Relaxed structures: Mg2Pb

In Mg2Pb, every Pb atom was replaced by Si, Ge or Sn. Each began in the structure of Mg2Pb, and the atoms and the lattice relaxed within its symmetry.

Mg2Pb (Fm-3m), relaxed in WC (GPAW):
{"group": "Fm-3m", "cell": {"a": 6.825}, "sites": [["Mg", "8c", 0.25, 0.25, 0.25], ["Pb", "4a", 0, 0, 0]]}

Mg2Si (Fm-3m), relaxed in vdW-DF-cx (SIESTA):
{"group": "Fm-3m", "cell": {"a": 6.391}, "sites": [["Mg", "8c", 0.25, 0.25, 0.25], ["Si", "4a", 0, 0, 0]]}

Mg2Sn (Fm-3m), relaxed in WC (GPAW):
{"group": "Fm-3m", "cell": {"a": 6.74}, "sites": [["Mg", "8c", 0.25, 0.25, 0.25], ["Sn", "4a", 0, 0, 0]]}

Mg2Sn (Fm-3m), relaxed in vdW-DF-cx (SIESTA):
{"group": "Fm-3m", "cell": {"a": 6.796}, "sites": [["Mg", "8c", 0.25, 0.25, 0.25], ["Sn", "4a", 0, 0, 0]]}

Mg2Sn (Fm-3m), held on the lattice of Mg2Pb, relaxed in WC (GPAW):
{"group": "Fm-3m", "cell": {"a": 6.825}, "sites": [["Mg", "8c", 0.25, 0.25, 0.25], ["Sn", "4a", 0, 0, 0]]}

Mg2Sn (Fm-3m), held on the lattice of Mg2Pb, relaxed in vdW-DF-cx (SIESTA):
{"group": "Fm-3m", "cell": {"a": 6.887}, "sites": [["Mg", "8c", 0.25, 0.25, 0.25], ["Sn", "4a", 0, 0, 0]]}
